Relaxed structures: BiSI

One point defect at a time was put into BiSI: Bi-on-S antisite; I-on-Bi antisite. The perfect cell has 24 atoms. Its lattice was held, and the atoms relaxed.

A neutral Bi-on-S antisite in BiSI (Pnma), 24-atom cell, spin-polarized, relaxed in r2SCAN+D3(BJ) (VASP):
24
Lattice="0 -8.3467 0 8.598 0 0 0 4.1733 10.4016" pbc="T T T"
S 7.266 -1.043 0.409
Bi 6.818 -5.217 0.678
Bi 1.253 -5.217 1.043
Bi 1.153 -1.043 1.201
I 4.149 -7.374 1.938
I 4.149 -3.06 1.938
I 8.529 -3.143 3.264
I 8.529 1.056 3.264
Bi 5.419 -1.043 4.036
Bi 5.426 -5.217 4.095
S 2.941 -5.217 4.782
S 2.947 -1.043 4.819
S 5.666 -3.142 5.807
S 5.666 1.055 5.807
Bi 3.142 -3.155 6.567
Bi 3.142 1.069 6.567
I 0.235 -5.217 6.728
I 0.107 -1.043 6.908
I 4.358 -1.043 8.705
I 4.407 3.13 8.688
Bi 7.521 -3.22 9.017
Bi 7.521 1.133 9.017
S 1.416 -3.171 9.77
S 1.416 1.084 9.77

A neutral Bi-on-S antisite in BiSI (Pnma), 24-atom cell, spin-polarized, relaxed in PBE+D3(BJ) (GPAW):
24
Lattice="0 -8.3174 0 8.4492 0 0 0 4.1587 10.1868" pbc="T T T"
S 7.124 -1.04 0.452
Bi 6.732 -5.198 0.751
Bi 1.346 -5.198 0.99
Bi 1.217 -1.04 1.152
I 4.103 -7.351 1.872
I 4.103 -3.046 1.872
I 8.415 -3.132 3.216
I 8.415 1.052 3.216
Bi 5.403 -5.198 4.048
Bi 5.418 -1.04 3.97
S 2.874 -5.198 4.636
S 2.886 -1.04 4.659
S 5.578 -3.117 5.758
S 5.578 1.038 5.758
Bi 2.996 -3.132 6.432
Bi 2.996 1.053 6.432
I 0.186 -5.198 6.548
I 0.078 -1.04 6.714
I 4.261 -1.04 8.572
I 4.304 3.119 8.55
Bi 7.296 -3.212 8.828
Bi 7.296 1.133 8.828
S 1.394 -3.162 9.494
S 1.394 1.083 9.494

A neutral I-on-Bi antisite in BiSI (Pnma), 24-atom cell, relaxed in r2SCAN+D3(BJ) (VASP):
24
Lattice="0 -8.3467 0 8.598 0 0 0 4.1733 10.4016" pbc="T T T"
S 7.249 -5.648 0.522
S 7.249 -0.612 0.522
Bi 1.132 -5.349 1.314
Bi 1.132 -0.911 1.314
I 4.159 -3.13 1.632
I 4.156 -7.303 1.753
I 8.578 -3.13 3.382
I 0.067 1.043 3.516
Bi 5.435 -5.22 3.904
Bi 5.435 -1.04 3.904
S 2.971 -5.196 4.623
S 2.971 -1.064 4.623
S 5.707 1.043 5.624
S 5.664 -3.13 5.651
Bi 3.121 -3.13 6.43
Bi 3.197 1.043 6.416
I 0.233 -5.275 6.91
I 0.233 -0.985 6.91
I 4.335 -1.031 8.508
I 4.335 3.117 8.508
Bi 7.691 -3.13 8.724
S 1.482 -3.13 9.824
S 0.93 1.043 9.987
I 7.117 1.043 10.318

A neutral I-on-Bi antisite in BiSI (Pnma), 24-atom cell, relaxed in PBE+D3(BJ) (GPAW):
24
Lattice="0 -8.3174 0 8.4492 0 0 0 4.1587 10.1868" pbc="T T T"
S 7.1 -5.65 0.578
S 7.1 -0.588 0.578
Bi 1.193 -5.326 1.263
Bi 1.193 -0.912 1.263
I 4.127 -3.119 1.58
I 4.103 -7.278 1.68
I 0.013 -3.119 3.344
I 0.096 1.04 3.481
Bi 5.44 -5.204 3.845
Bi 5.44 -1.034 3.845
S 2.921 -5.172 4.463
S 2.921 -1.066 4.463
S 5.576 -3.119 5.597
S 5.626 1.04 5.583
Bi 2.968 -3.119 6.295
Bi 3.058 1.04 6.253
I 0.182 -5.264 6.74
I 0.182 -0.974 6.74
I 4.225 -1.028 8.36
I 4.225 3.108 8.36
Bi 7.42 -3.119 8.557
S 1.439 -3.119 9.546
S 0.975 1.04 9.711
I 6.971 1.04 10.117
